Relaxed structures: Ti2Si5C7

In Ti2Si5C7, every Si atom was replaced by Ge or Hf. Each began in the structure of Ti2Si5C7, and the atoms and the lattice relaxed within its symmetry.

Ti2Si5C7 (R3m), relaxed in B3LYP:
{"group": "R3m", "cell": {"a": 3.156, "c": 54.827}, "sites": [["C", "3a", 0, 0, 0.154], ["C", "3a", 0, 0, 0.2516], ["C", "3a", 0, 0, 0.3891], ["C", "3a", 0, 0, 0.5395], ["C", "3a", 0, 0, 0.6768], ["C", "3a", 0, 0, 0.7751], ["C", "3a", 0, 0, 0.9642], ["Si", "3a", 0, 0, 0.2864], ["Si", "3a", 0, 0, 0.5736], ["Si", "3a", 0, 0, 0.7117], ["Si", "3a", 0, 0, 0.8098], ["Si", "3a", 0, 0, 0.999], ["Ti", "3a", 0, 0, 0.1921], ["Ti", "3a", 0, 0, 0.4271]]}

Ti2Ge5C7 (R3m), relaxed in PBEsol:
{"group": "R3m", "cell": {"a": 3.252, "c": 56.043}, "sites": [["C", "3a", 0, 0, 0.0359], ["C", "3a", 0, 0, 0.2257], ["C", "3a", 0, 0, 0.3223], ["C", "3a", 0, 0, 0.4629], ["C", "3a", 0, 0, 0.6087], ["C", "3a", 0, 0, 0.7495], ["C", "3a", 0, 0, 0.8452], ["Ge", "3a", 0, 0, 0.0004], ["Ge", "3a", 0, 0, 0.19], ["Ge", "3a", 0, 0, 0.2866], ["Ge", "3a", 0, 0, 0.4279], ["Ge", "3a", 0, 0, 0.7141], ["Ti", "3a", 0, 0, 0.5721], ["Ti", "3a", 0, 0, 0.8085]]}

Ti2Hf5C7 (R3m), relaxed in PBEsol:
{"group": "R3m", "cell": {"a": 3.544, "c": 56.567}, "sites": [["C", "3a", 0, 0, 0.1542], ["C", "3a", 0, 0, 0.2463], ["C", "3a", 0, 0, 0.3965], ["C", "3a", 0, 0, 0.5314], ["C", "3a", 0, 0, 0.6814], ["C", "3a", 0, 0, 0.7702], ["C", "3a", 0, 0, 0.964], ["Hf", "3a", 0, 0, 0.0025], ["Hf", "3a", 0, 0, 0.2848], ["Hf", "3a", 0, 0, 0.5692], ["Hf", "3a", 0, 0, 0.72], ["Hf", "3a", 0, 0, 0.809], ["Ti", "3a", 0, 0, 0.1899], ["Ti", "3a", 0, 0, 0.4306]]}

Ti2Hf5C7 (R3m), relaxed in r2SCAN:
{"group": "R3m", "cell": {"a": 3.55, "c": 57.597}, "sites": [["C", "3a", 0, 0, 0.0358], ["C", "3a", 0, 0, 0.2292], ["C", "3a", 0, 0, 0.3187], ["C", "3a", 0, 0, 0.4682], ["C", "3a", 0, 0, 0.6038], ["C", "3a", 0, 0, 0.7531], ["C", "3a", 0, 0, 0.8456], ["Hf", "3a", 0, 0, 0.191], ["Hf", "3a", 0, 0, 0.2807], ["Hf", "3a", 0, 0, 0.4308], ["Hf", "3a", 0, 0, 0.7151], ["Hf", "3a", 0, 0, 0.9978], ["Ti", "3a", 0, 0, 0.5699], ["Ti", "3a", 0, 0, 0.8104]]}

Ti2Hf5C7 (R3m), relaxed in B3LYP:
{"group": "R3m", "cell": {"a": 3.57, "c": 58.342}, "sites": [["C", "3a", 0, 0, 0.1545], ["C", "3a", 0, 0, 0.2471], ["C", "3a", 0, 0, 0.3964], ["C", "3a", 0, 0, 0.5318], ["C", "3a", 0, 0, 0.6813], ["C", "3a", 0, 0, 0.7711], ["C", "3a", 0, 0, 0.9643], ["Hf", "3a", 0, 0, 0.0022], ["Hf", "3a", 0, 0, 0.285], ["Hf", "3a", 0, 0, 0.569], ["Hf", "3a", 0, 0, 0.7191], ["Hf", "3a", 0, 0, 0.809], ["Ti", "3a", 0, 0, 0.1893], ["Ti", "3a", 0, 0, 0.4299]]}

Ti2Ge5C7 (R3m), held on the lattice of Ti2Si5C7, relaxed in HSE06:
{"group": "R3m", "cell": {"a": 3.136, "c": 54.411}, "sites": [["C", "3a", 0, 0, 0.1547], ["C", "3a", 0, 0, 0.2506], ["C", "3a", 0, 0, 0.3911], ["C", "3a", 0, 0, 0.5372], ["C", "3a", 0, 0, 0.6777], ["C", "3a", 0, 0, 0.7744], ["C", "3a", 0, 0, 0.9642], ["Ge", "3a", 0, 0, 0.286], ["Ge", "3a", 0, 0, 0.5722], ["Ge", "3a", 0, 0, 0.7133], ["Ge", "3a", 0, 0, 0.8099], ["Ge", "3a", 0, 0, 0.9996], ["Ti", "3a", 0, 0, 0.1913], ["Ti", "3a", 0, 0, 0.4277]]}

Ti2Ge5C7 (R3m), held on the lattice of Ti2Si5C7, relaxed in PBEsol:
{"group": "R3m", "cell": {"a": 3.135, "c": 54.485}, "sites": [["C", "3a", 0, 0, 0.1547], ["C", "3a", 0, 0, 0.2506], ["C", "3a", 0, 0, 0.3911], ["C", "3a", 0, 0, 0.5373], ["C", "3a", 0, 0, 0.6777], ["C", "3a", 0, 0, 0.7745], ["C", "3a", 0, 0, 0.9642], ["Ge", "3a", 0, 0, 0.286], ["Ge", "3a", 0, 0, 0.5722], ["Ge", "3a", 0, 0, 0.7133], ["Ge", "3a", 0, 0, 0.81], ["Ge", "3a", 0, 0, 0.9996], ["Ti", "3a", 0, 0, 0.1913], ["Ti", "3a", 0, 0, 0.4276]]}

Ti2Ge5C7 (R3m), held on the lattice of Ti2Si5C7, relaxed in r2SCAN:
{"group": "R3m", "cell": {"a": 3.142, "c": 54.591}, "sites": [["C", "3a", 0, 0, 0.1546], ["C", "3a", 0, 0, 0.2507], ["C", "3a", 0, 0, 0.391], ["C", "3a", 0, 0, 0.5374], ["C", "3a", 0, 0, 0.6777], ["C", "3a", 0, 0, 0.7745], ["C", "3a", 0, 0, 0.9642], ["Ge", "3a", 0, 0, 0.286], ["Ge", "3a", 0, 0, 0.5723], ["Ge", "3a", 0, 0, 0.7131], ["Ge", "3a", 0, 0, 0.8099], ["Ge", "3a", 0, 0, 0.9995], ["Ti", "3a", 0, 0, 0.1913], ["Ti", "3a", 0, 0, 0.4276]]}
